Relaxed structures: Ru2CoCu4Al

In Ru2CoCu4Al, one Ru atom in 8 (next to 3 Al, 1 Co, 7 Cu and 3 Ru) was replaced by Mn or Pd. All runs used one cell of 32 atoms, in which the atoms and the lattice relaxed.

Ru2CoCu4Al (R3m), spin-polarized, relaxed in r2SCAN:
{"group": "R3m", "cell": {"a": 4.119, "c": 20.226}, "sites": [["Al", "3a", 0, 0, 0.9987], ["Co", "3a", 0, 0, 0.5006], ["Cu", "3a", 0, 0, 0.2489], ["Cu", "3a", 0, 0, 0.6249], ["Cu", "3a", 0, 0, 0.7513], ["Cu", "3a", 0, 0, 0.874], ["Ru", "3a", 0, 0, 0.1262], ["Ru", "3a", 0, 0, 0.3754]]}

Ru2CoCu4Al (R3m), spin-polarized, relaxed in PBEsol:
{"group": "R3m", "cell": {"a": 4.086, "c": 20.16}, "sites": [["Al", "3a", 0, 0, 0.0018], ["Co", "3a", 0, 0, 0.5005], ["Cu", "3a", 0, 0, 0.1263], ["Cu", "3a", 0, 0, 0.2487], ["Cu", "3a", 0, 0, 0.3752], ["Cu", "3a", 0, 0, 0.7511], ["Ru", "3a", 0, 0, 0.6232], ["Ru", "3a", 0, 0, 0.8731]]}

Ru2CoCu4Al (R3m), spin-polarized, relaxed in r2SCAN+rVV10:
{"group": "R3m", "cell": {"a": 4.105, "c": 20.157}, "sites": [["Al", "3a", 0, 0, 0.0016], ["Co", "3a", 0, 0, 0.4992], ["Cu", "3a", 0, 0, 0.1261], ["Cu", "3a", 0, 0, 0.2487], ["Cu", "3a", 0, 0, 0.3751], ["Cu", "3a", 0, 0, 0.7511], ["Ru", "3a", 0, 0, 0.6245], ["Ru", "3a", 0, 0, 0.8738]]}

Mn substituting for Ru (next to 3 Al, 1 Co, 7 Cu and 3 Ru) in Ru2CoCu4Al (R3m), 1 in 8, spin-polarized, relaxed in r2SCAN:
{"group": "R3m", "cell": {"a": 8.254, "c": 20.183}, "sites": [["Al", "3a", 0, 0, 0.5003], ["Al", "9b", 0.1718, 0.3436, 0.8308], ["Co", "3a", 0, 0, 0.0001], ["Co", "9b", 0.0001, 0.5001, 0.0009], ["Cu", "3a", 0, 0, 0.1239], ["Cu", "3a", 0, 0, 0.2526], ["Cu", "3a", 0, 0, 0.375], ["Cu", "3a", 0, 0, 0.7514], ["Cu", "9b", 0.0006, 0.5003, 0.1251], ["Cu", "9b", 0.0013, 0.5006, 0.7489], ["Cu", "9b", 0.0015, 0.5007, 0.3733], ["Cu", "9b", 0.1677, 0.3354, 0.5832], ["Mn", "3a", 0, 0, 0.8787], ["Ru", "3a", 0, 0, 0.6272], ["Ru", "9b", 0.0023, 0.5011, 0.6254], ["Ru", "9b", 0.1668, 0.3335, 0.2093]]}

Mn substituting for Ru (next to 3 Al, 1 Co, 7 Cu and 3 Ru) in Ru2CoCu4Al (R3m), 1 in 8, spin-polarized, relaxed in PBEsol:
{"group": "R3m", "cell": {"a": 8.177, "c": 20.105}, "sites": [["Al", "3a", 0, 0, 0.4936], ["Al", "9b", 0.175, 0.35, 0.8327], ["Co", "3a", 0, 0, 0.9897], ["Co", "9b", 0.1712, 0.3423, 0.3364], ["Cu", "3a", 0, 0, 0.1142], ["Cu", "3a", 0, 0, 0.2425], ["Cu", "3a", 0, 0, 0.3672], ["Cu", "3a", 0, 0, 0.7471], ["Cu", "9b", 0.1707, 0.3415, 0.4611], ["Cu", "9b", 0.1712, 0.3423, 0.7085], ["Cu", "9b", 0.1718, 0.3437, 0.0841], ["Cu", "9b", 0.1727, 0.3455, 0.5859], ["Mn", "3a", 0, 0, 0.8732], ["Ru", "3a", 0, 0, 0.6239], ["Ru", "9b", 0.1713, 0.3426, 0.9612], ["Ru", "9b", 0.1713, 0.3426, 0.2129]]}

Mn substituting for Ru (next to 3 Al, 1 Co, 7 Cu and 3 Ru) in Ru2CoCu4Al (R3m), 1 in 8, spin-polarized, relaxed in r2SCAN+rVV10:
{"group": "R3m", "cell": {"a": 8.226, "c": 20.113}, "sites": [["Al", "3a", 0, 0, 0.5002], ["Al", "9b", 0.1714, 0.3428, 0.8306], ["Co", "3a", 0, 0, 0.0003], ["Co", "9b", 0.0003, 0.5002, 0.0011], ["Cu", "3a", 0, 0, 0.1241], ["Cu", "3a", 0, 0, 0.2527], ["Cu", "3a", 0, 0, 0.3752], ["Cu", "3a", 0, 0, 0.7516], ["Cu", "9b", 0.0008, 0.5004, 0.125], ["Cu", "9b", 0.0014, 0.5007, 0.7489], ["Cu", "9b", 0.0015, 0.5008, 0.3732], ["Cu", "9b", 0.1677, 0.3354, 0.5831], ["Mn", "3a", 0, 0, 0.8787], ["Ru", "3a", 0, 0, 0.6273], ["Ru", "9b", 0.0001, 0.5, 0.876], ["Ru", "9b", 0.0023, 0.5012, 0.6254]]}

Pd substituting for Ru (next to 3 Al, 1 Co, 7 Cu and 3 Ru) in Ru2CoCu4Al (R3m), 1 in 8, spin-polarized, relaxed in r2SCAN:
{"group": "R3m", "cell": {"a": 8.238, "c": 20.307}, "sites": [["Al", "3a", 0, 0, 0.0035], ["Al", "9b", 0.0073, 0.5036, 0], ["Co", "3a", 0, 0, 0.5015], ["Co", "9b", 0.0042, 0.5021, 0.4987], ["Cu", "3a", 0, 0, 0.1291], ["Cu", "3a", 0, 0, 0.2515], ["Cu", "3a", 0, 0, 0.3784], ["Cu", "3a", 0, 0, 0.7557], ["Cu", "9b", 0.0024, 0.5012, 0.3744], ["Cu", "9b", 0.0035, 0.5017, 0.7498], ["Cu", "9b", 0.004, 0.502, 0.1248], ["Cu", "9b", 0.0056, 0.5028, 0.2475], ["Pd", "3a", 0, 0, 0.6305], ["Ru", "3a", 0, 0, 0.8766], ["Ru", "9b", 0.0035, 0.5018, 0.8722], ["Ru", "9b", 0.0036, 0.5018, 0.6237]]}

Pd substituting for Ru (next to 3 Al, 1 Co, 7 Cu and 3 Ru) in Ru2CoCu4Al (R3m), 1 in 8, spin-polarized, relaxed in PBEsol:
{"group": "R3m", "cell": {"a": 8.163, "c": 20.274}, "sites": [["Al", "3a", 0, 0, 0.9932], ["Al", "9b", 0.1724, 0.3447, 0.3341], ["Co", "3a", 0, 0, 0.4923], ["Co", "9b", 0.1718, 0.3436, 0.8353], ["Cu", "3a", 0, 0, 0.2408], ["Cu", "3a", 0, 0, 0.6164], ["Cu", "3a", 0, 0, 0.7436], ["Cu", "3a", 0, 0, 0.8675], ["Cu", "9b", 0.1697, 0.3393, 0.9597], ["Cu", "9b", 0.1714, 0.3427, 0.5849], ["Cu", "9b", 0.1719, 0.3437, 0.2095], ["Cu", "9b", 0.1726, 0.3453, 0.0874], ["Pd", "3a", 0, 0, 0.3655], ["Ru", "3a", 0, 0, 0.1212], ["Ru", "9b", 0.1708, 0.3415, 0.7124], ["Ru", "9b", 0.1713, 0.3426, 0.4633]]}

Pd substituting for Ru (next to 3 Al, 1 Co, 7 Cu and 3 Ru) in Ru2CoCu4Al (R3m), 1 in 8, spin-polarized, relaxed in r2SCAN+rVV10:
{"group": "R3m", "cell": {"a": 8.209, "c": 20.235}, "sites": [["Al", "3a", 0, 0, 0.4964], ["Al", "9b", 0.1702, 0.3403, 0.833], ["Co", "3a", 0, 0, 0.9986], ["Co", "9b", 0.1688, 0.3377, 0.3348], ["Cu", "3a", 0, 0, 0.1217], ["Cu", "3a", 0, 0, 0.2486], ["Cu", "3a", 0, 0, 0.3711], ["Cu", "3a", 0, 0, 0.7444], ["Cu", "9b", 0.1678, 0.3357, 0.4589], ["Cu", "9b", 0.1683, 0.3367, 0.0836], ["Cu", "9b", 0.1686, 0.3373, 0.7084], ["Cu", "9b", 0.1694, 0.3389, 0.5858], ["Pd", "3a", 0, 0, 0.8696], ["Ru", "3a", 0, 0, 0.6236], ["Ru", "9b", 0.1684, 0.3367, 0.9612], ["Ru", "9b", 0.1684, 0.3368, 0.2097]]}
